Relaxed structures: Ba2MnMoO6

The amount of N in Ba2MnMoO6 was varied, by putting it in place of one O atom in cells of 40 and 10 atoms. In each cell the atoms and the lattice relaxed.

Ba2MnMoO6 (Fm-3m), spin-polarized, relaxed in PBEsol (VASP):
{"group": "Fm-3m", "cell": {"a": 8.023}, "sites": [["Ba", "8c", 0.25, 0.25, 0.25], ["Mn", "4a", 0, 0, 0], ["Mo", "4b", 0, 0, 0.5], ["O", "24e", 0, 0, 0.2561]]}

N substituting for O in Ba2MnMoO6 (Fm-3m), 4.17% N, spin-polarized, relaxed in PBEsol (VASP):
{"group": "P4mm", "cell": {"a": 8.14, "c": 7.875}, "sites": [["Ba", "4d", 0.2467, 0.2467, 0.2493], ["Ba", "4d", 0.2541, 0.2541, 0.7484], ["Mn", "1a", 0, 0, 0.9986], ["Mn", "1b", 0.5, 0.5, 0.0001], ["Mn", "2c", 0, 0.5, 0.5004], ["Mo", "1a", 0, 0, 0.5036], ["Mo", "1b", 0.5, 0.5, 0.4747], ["Mo", "2c", 0, 0.5, 0.9999], ["N", "1b", 0.5, 0.5, 0.2469], ["O", "1a", 0, 0, 0.2507], ["O", "1a", 0, 0, 0.7496], ["O", "1b", 0.5, 0.5, 0.7644], ["O", "2c", 0, 0.5, 0.2498], ["O", "2c", 0, 0.5, 0.7513], ["O", "4e", 0, 0.2388, 0.5003], ["O", "4e", 0, 0.2611, 0.9994], ["O", "4f", 0.238, 0.5, 0.0024], ["O", "4f", 0.2607, 0.5, 0.5023]]}

N substituting for O in Ba2MnMoO6 (Fm-3m), 16.7% N, spin-polarized, relaxed in PBEsol (VASP):
10
Lattice="0 4.0566 4.0566 3.983 0 4.0566 3.983 4.0566 0" pbc="T T T"
Ba 1.942 2.028 2.028
O 4.027 4.057 2.124
O 4.027 2.124 4.057
N 1.988 4.057 4.057
Mo 3.771 4.057 4.057
O 6.139 4.057 4.057
Mn 7.943 4.057 4.057
O 4.027 5.989 4.057
O 4.027 4.057 5.989
Ba 5.925 6.085 6.085
